Tetragonal BaPdO2 from first principles

This crystal was derived from PbPdO2 (Imma) by replacing Pb by Ba.

Quantum ESPRESSO relaxed the cell in PBEsol, with GBRV 1.5 ultrasoft PBEsol pseudopotentials, cutoffs of 40 Ry for the orbitals and 320 Ry for the density, and Gaussian smearing of 0.1 eV. That geometry also served for revTPSS (VASP). A copy was also relaxed with the machine-learned potential SevenNet-l3i5.

Computing times, on virtual CPUs of a shared server
Method | k-points | One run
PBEsol (Quantum ESPRESSO) | 10×10×10 | 2.9 min on 8 CPUs
revTPSS (VASP) | 10×10×10 | not given
SevenNet-l3i5 | n/a | under 1 s on 1 CPU
One run is the wall time to compute the 8-atom cell from scratch, at fixed geometry with those k-points, plus any analysis of its bands, orbitals and charges, which differs between methods.

The cell's proportions changed by 58% as it relaxed. The density of states is a broadened average over interpolated bands, and can be 20% or more from the value at the Fermi level itself. The orbitals' densities at the program's own Fermi level add up to more than the PBEsol density of states. Two such values in three are over 10% too low, and some by half.

The crystal is tetragonal (P4/mmm). Its 8-atom cell in POSCAR format:
BaPdO2
1.0
-2.8907 3.7461 2.8907
2.8907 -3.7461 2.8907
2.8907 3.7461 -2.8907
O Pd Ba
4 2 2
Direct
0.25 0.5 0.25
0.75 0 0.25
0.25 0 0.75
0.75 0.5 0.75
0 0.5 0.5
0.5 0.5 0
0.25 0 0.25
0.75 0 0.75

Property | PBEsol | SevenNet-l3i5 | revTPSS
Formation energy (eV/atom) | −1.607 | −1.531 | n/a
Volume per atom (Å³) | 15.65 | 16.68 | n/a
Bulk modulus (GPa) | n/a | 94 | n/a
Density of states within 0.4 eV of E_F (states/eV per atom) | 0.48 | n/a | 0.40

It has no band gap in PBEsol, and the states at the Fermi level are mainly Pd d and O p.

At 0 K, local-orbital LDA in the program SIESTA finds it unstable, with imaginary vibration at the zone centre (down to 91i cm⁻¹).